Relaxed structures: Zn3Al2S6

The amount of P in Zn3Al2S6 was varied, by putting it in place of one S atom (site 4 of 4) in cells of 44 and 11 atoms. In each cell the atoms and the lattice relaxed.

Zn3Al2S6 (R3), relaxed in AM05 (Quantum ESPRESSO):
{"group": "R3", "cell": {"a": 6.534, "c": 18.259}, "sites": [["Al", "3a", 0, 0, 0.3352], ["Al", "3a", 0, 0, 0.9984], ["S", "3a", 0, 0, 0.2098], ["S", "3a", 0, 0, 0.5501], ["S", "3a", 0, 0, 0.8727], ["S", "9b", 0.0019, 0.3433, 0.7058], ["Zn", "9b", 0.0217, 0.3496, 0.1667]]}

P substituting for S (site 4 of 4) in Zn3Al2S6 (R3), 4.17% P, spin-polarized, relaxed in r2SCAN (VASP):
{"group": "R3", "cell": {"a": 13.081, "c": 18.428}, "sites": [["Al", "3a", 0, 0, 0.3349], ["Al", "3a", 0, 0, 0.9991], ["Al", "9b", 0.0002, 0.4999, 0.9981], ["Al", "9b", 0.1668, 0.8323, 0.6677], ["P", "3a", 0, 0, 0.8731], ["S", "3a", 0, 0, 0.2109], ["S", "3a", 0, 0, 0.5496], ["S", "9b", 0.0003, 0.4998, 0.8737], ["S", "9b", 0.0014, 0.5011, 0.55], ["S", "9b", 0.0068, 0.8394, 0.3726], ["S", "9b", 0.007, 0.3397, 0.3726], ["S", "9b", 0.159, 0.6674, 0.3717], ["S", "9b", 0.1662, 0.1604, 0.0408], ["S", "9b", 0.1665, 0.8331, 0.5436], ["Zn", "9b", 0.002, 0.8435, 0.4997], ["Zn", "9b", 0.0027, 0.3445, 0.4997], ["Zn", "9b", 0.0077, 0.8346, 0.8323], ["Zn", "9b", 0.1687, 0.6778, 0.8331]]}

P substituting for S (site 4 of 4) in Zn3Al2S6 (R3), 4.17% P, spin-polarized, relaxed in PBEsol (VASP):
{"group": "R3", "cell": {"a": 12.987, "c": 18.309}, "sites": [["Al", "3a", 0, 0, 0.3357], ["Al", "3a", 0, 0, 0.9989], ["Al", "9b", 0.0001, 0.4998, 0.9987], ["Al", "9b", 0.1669, 0.832, 0.668], ["P", "3a", 0, 0, 0.8722], ["S", "3a", 0, 0, 0.2106], ["S", "3a", 0, 0, 0.5512], ["S", "9b", 0.0002, 0.4995, 0.8734], ["S", "9b", 0.0011, 0.5009, 0.5515], ["S", "9b", 0.0025, 0.835, 0.3725], ["S", "9b", 0.0025, 0.3355, 0.3723], ["S", "9b", 0.1634, 0.667, 0.371], ["S", "9b", 0.1661, 0.1646, 0.0407], ["S", "9b", 0.1664, 0.8324, 0.5427], ["Zn", "9b", 0.0023, 0.8436, 0.4997], ["Zn", "9b", 0.0032, 0.345, 0.4996], ["Zn", "9b", 0.0091, 0.8354, 0.8318], ["Zn", "9b", 0.1688, 0.6778, 0.8334]]}

P substituting for S (site 4 of 4) in Zn3Al2S6 (R3), 16.7% P, relaxed in r2SCAN (VASP):
11
Lattice="3.252 -5.6327 0 3.252 5.6327 0 -3.252 1.8776 6.2333" pbc="T T T"
Al 0 0 0.021
S 3.252 -1.878 2.207
S 3.252 1.878 2.292
P 0 0 2.352
Zn 2.194 -0.089 3.144
Zn -1.02 1.945 3.144
Zn 2.078 3.777 3.144
S 2.247 0.001 5.479
S -1.124 1.946 5.479
S 2.129 3.686 5.479
Al 0 3.755 6.212

P substituting for S (site 4 of 4) in Zn3Al2S6 (R3), 16.7% P, relaxed in PBEsol (VASP):
11
Lattice="3.2252 -5.5862 0 3.2252 5.5862 0 -3.2252 1.8621 6.2017" pbc="T T T"
Al 0 0 0.009
S 3.225 -1.862 2.161
P 0 0 2.34
S 3.225 1.862 2.297
Zn 2.183 -0.096 3.134
Zn -1.008 1.938 3.134
Zn 2.051 3.744 3.134
S 2.168 -0.002 5.455
S -1.082 1.879 5.455
S 2.139 3.71 5.455
Al 0 3.724 6.179

P substituting for S (site 4 of 4) in Zn3Al2S6 (R3), 16.7% P, relaxed in AM05 (Quantum ESPRESSO):
11
Lattice="3.2425 -5.6161 0 3.2425 5.6161 0 -3.2425 1.872 6.2029" pbc="T T T"
Al 0 0 0.018
S 3.242 -1.872 2.195
S 3.242 1.872 2.296
P 0 0 2.351
Zn 2.19 -0.089 3.126
Zn -1.018 1.941 3.126
Zn 2.07 3.764 3.126
S 2.209 0.001 5.45
S -1.105 1.913 5.45
S 2.139 3.703 5.45
Al 0 3.744 6.176
